Computed properties of Ca2Au2STeF2 (P4mm)

This crystal was modelled from Ba2Cu2STeF2 (P4mm) by replacing Cu by Li, then replacing Ba by Ca, then replacing Li by Au.

We optimised the atoms and lattice with plane-wave rev-vdW-DF2 in Quantum ESPRESSO, keeping the symmetry. We then ran the hybrid HSE06 (VASP) and the hybrid HSE12s (VASP) on the result. For comparison we relaxed it with r2SCAN+rVV10 (VASP).

Computing times, on virtual CPUs of a shared Intel Xeon server
Method | k-points | One run
rev-vdW-DF2 (Quantum ESPRESSO) | 6×6×3 | 2.2 min on 8 CPUs
r2SCAN+rVV10 (VASP) | 6×6×3 | not given
HSE12s (VASP) | 3×3×2 | not given
HSE06 (VASP) | 3×3×2 | not given
One run is the wall time to compute the 8-atom cell from scratch, at fixed geometry with those k-points, plus any analysis of its bands, orbitals and charges, which differs between methods.

A machine-learned potential finds that this structure, once disturbed, distorts and gains at least 84 meV per atom. Spin-orbit coupling is left out of the properties listed below, though the crystal holds Te. The formation energy's elemental references include the S8 molecule. HSE12s is a refit of the screened hybrid HSE06, with more exact exchange of half the range.

Property | Method and value
Band gap (eV) | rev-vdW-DF2 gives 0.04, HSE06 gives 0.85, r2SCAN+rVV10 gives 0.37, HSE12s gives 0.81
Formation energy (eV/atom) | rev-vdW-DF2 gives −1.921, r2SCAN+rVV10 gives −2.029
Volume per atom (Å³) | rev-vdW-DF2 gives 18.72, r2SCAN+rVV10 gives 18.58
Harmonic-mean electron mass (m_e) | r2SCAN+rVV10 gives 0.270
Harmonic-mean hole mass (m_e) | r2SCAN+rVV10 gives 0.74
Highest TO phonon at Γ (cm⁻¹) | rev-vdW-DF2 gives 311, r2SCAN+rVV10 gives 327

At 0 K, rev-vdW-DF2 finds it unstable, with imaginary vibration at the zone centre (down to 85i cm⁻¹).

The crystal is tetragonal (P4mm). Its primitive cell in extended XYZ format, in Å:
8
Lattice="4 0 0 0 4 0 0 0 9.3619" pbc="T T T"
F 2 0 1.589
F 0 2 1.589
S 2 2 8.498
Au 2 0 6.6
Au 0 2 6.6
Te 0 0 4.451
Ca 0 0 0.231
Ca 2 2 2.798